Relaxed structures: LaRhGe3

In LaRhGe3, one Ge atom in 15 (4-fold site) was replaced by Ga or Sn. All runs used one cell of 25 atoms, in which the atoms and the lattice relaxed.

Ga substituting for Ge (4-fold site) in LaRhGe3 (I4mm), 1 in 15, relaxed in r2SCAN (VASP):
25
Lattice="2.218 -6.6242 -5.0534 -2.218 6.6242 -5.0534 6.6566 2.2089 -5.0534" pbc="T T T"
Rh 6.647 2.224 -12.732
Ge 6.656 0.001 -11.708
Ge 4.431 2.229 -11.695
Ge 4.431 0.001 -10.122
Ge 4.434 4.457 -10.086
Ge 4.442 8.793 -10.086
La 6.663 -2.207 -9.308
La 2.219 2.208 -9.302
La 6.65 2.208 -9.308
Rh 4.437 -4.416 -7.688
Rh 4.402 -0.002 -7.723
Rh 0.036 4.418 -7.723
Rh 4.448 4.401 -7.678
Ge 4.469 -2.19 -6.656
Ge 2.211 0.014 -6.652
Ga 6.656 0.001 -6.69
Ge 2.227 4.403 -6.652
Ge -0.031 6.607 -6.656
Ge 2.225 -4.437 -6.641
Ge -0.03 2.234 -6.648
Ge 4.468 2.183 -6.648
Ge 2.225 -2.208 -5.069
Ge 2.219 2.208 -5.049
La 4.431 0.002 -4.237
La 0.007 4.414 -4.237

Ga substituting for Ge (4-fold site) in LaRhGe3 (I4mm), 1 in 15, relaxed in PBEsol (VASP):
25
Lattice="2.1991 -6.573 -5.0249 -2.1991 6.573 -5.0249 6.5999 2.1918 -5.0249" pbc="T T T"
Rh 6.59 2.207 -12.666
Ge 6.6 0.001 -11.642
Ge 4.393 2.212 -11.626
Ge 4.395 0 -10.064
Ge 4.396 4.423 -10.03
Ge 4.405 8.724 -10.03
La 6.605 -2.19 -9.252
La 6.594 2.191 -9.252
La 2.2 2.191 -9.248
Rh 4.399 -4.382 -7.65
Rh 4.364 -0.002 -7.683
Rh 0.036 4.385 -7.683
Rh 4.41 4.368 -7.641
Ge 2.206 -4.402 -6.602
Ge 4.426 -2.175 -6.617
Ge 2.191 0.015 -6.612
Ga 6.6 0.001 -6.65
Ge -0.027 2.216 -6.61
Ge 4.427 2.167 -6.61
Ge 2.209 4.367 -6.612
Ge -0.026 6.557 -6.617
Ge 2.205 -2.191 -5.039
Ge 2.2 2.191 -5.021
La 4.393 0.003 -4.212
La 0.007 4.38 -4.212

Sn substituting for Ge (4-fold site) in LaRhGe3 (I4mm), 1 in 15, relaxed in r2SCAN (VASP):
25
Lattice="2.2402 -6.6509 -5.0764 -2.2402 6.6509 -5.0764 6.7237 2.2181 -5.0764" pbc="T T T"
Rh 6.703 2.23 -12.781
Ge 6.723 0.001 -11.765
Ge 4.472 2.239 -11.759
Ge 4.486 0.011 -10.171
Ge 0.006 0.029 -10.105
Ge 4.477 4.405 -10.105
La 6.722 -2.242 -9.387
La 2.241 2.217 -9.358
Rh 4.366 -0.002 -7.769
Rh 0.117 4.437 -7.769
Rh 4.482 -4.434 -7.716
Rh 4.504 4.422 -7.704
Ge 2.251 -4.456 -6.683
Ge 4.449 -2.211 -6.682
Ge 2.201 0.006 -6.67
Sn 6.723 0.001 -6.715
Ge 0.039 2.236 -6.685
Ge 4.444 2.199 -6.685
Ge 2.281 4.429 -6.67
Ge 0.034 6.646 -6.682
Ge 2.237 -2.227 -5.095
Ge 2.241 2.217 -5.056
La 0.001 0.026 -4.311
La 4.452 -0.001 -4.245
La 0.031 4.436 -4.245

Sn substituting for Ge (4-fold site) in LaRhGe3 (I4mm), 1 in 15, relaxed in PBEsol (VASP):
25
Lattice="2.2209 -6.5987 -5.0455 -2.2209 6.5987 -5.0455 6.6657 2.2006 -5.0455" pbc="T T T"
Rh 6.645 2.212 -12.71
Ge 6.665 0.001 -11.692
Ge 4.434 2.22 -11.689
Ge 4.45 0.012 -10.109
Ge 0.004 0.034 -10.047
Ge 4.44 4.366 -10.047
La 6.662 -2.222 -9.322
La 2.222 2.2 -9.299
Rh 4.443 -4.399 -7.676
Rh 4.327 -0.002 -7.726
Rh 0.117 4.402 -7.726
Rh 4.465 4.389 -7.664
Sn 6.665 0.001 -6.675
Ge 2.232 -4.418 -6.643
Ge 4.412 -2.194 -6.64
Ge 2.181 0.007 -6.625
Ge 0.038 2.217 -6.641
Ge 4.406 2.183 -6.641
Ge 2.263 4.393 -6.625
Ge 0.032 6.594 -6.64
Ge 2.215 -2.21 -5.063
Ge 2.222 2.2 -5.026
La 0.003 0.023 -4.277
La 4.416 -0.004 -4.217
La 0.028 4.404 -4.217
